Crystal record: BiAlPAs (Cm)

BiAlPAs was modelled from InAlPAs (Cm; itself made from InP by substitution) by replacing In by Bi.

r2SCAN: meta-GGA DFT (VASP), gave the structure
G0W0@r2SCAN: many-body GW (VASP), at the r2SCAN geometry

Computing times, on virtual CPUs of a shared AMD EPYC server
Method | k-points | One run
r2SCAN (VASP) | 6×6×3 | not given
r2SCAN (GPAW) | 6×6×3 | 12 min on 8 CPUs
M06 (VASP) | 3×3×2 | not given
HSE06 (VASP) | 3×3×2 | not given
G0W0@r2SCAN (VASP) | 4×4×2 | not given
evGW0@r2SCAN (VASP) | 3×3×2 | not given
One run is the wall time to compute the 8-atom cell from scratch, at fixed geometry with those k-points, plus any analysis of its bands, orbitals and charges, which differs between methods.

The cell's proportions changed by 26% as it relaxed. A machine-learned potential finds that this structure, once disturbed, distorts and gains at least 32 meV per atom. The G0W0@r2SCAN gap is rough, as its basis and k-mesh aren't fully converged. Spin-orbit coupling is left out of the properties listed below, though the crystal holds Bi. The formation energy's elemental references include orthorhombic P.

Property | Method and value
Band gap (eV) | r2SCAN gives 0.26, G0W0@r2SCAN gives 0.46
Formation energy (eV/atom) | r2SCAN gives −0.159
Volume per atom (Å³) | r2SCAN gives 27.28

The self-consistent evGW0@r2SCAN in the program VASP gives a band gap of 0.46 eV. M06 typically makes a semiconductor's gap 0.5 eV too wide. The hybrid M06 in the program VASP disagrees on the band gap, giving 1.03 eV. PBEsol in the program GPAW disagrees on the band gap, giving 0.00 eV.

At 0 K, the machine-learned potential MACE-MPA-0 finds almost no stiffness against one strain.

The crystal is monoclinic (Cm). Its primitive cell in JSON:
{"lattice_angstrom": [[6.6556, -2.0067, -0.548], [6.6556, 2.0067, -0.548], [-1.7701, 0.0, 8.3159]], "species": ["Al", "Al", "P", "P", "As", "As", "Bi", "Bi"], "fractional": [[0.502, 0.502, 0.4759], [0.7605, 0.7605, 0.253], [0.3196, 0.3196, 0.3914], [0.7875, 0.7875, 0.9827], [0.052, 0.052, 0.6463], [0.5705, 0.5705, 0.2332], [0.9947, 0.9947, 0.0107], [0.2631, 0.2631, 0.7569]]}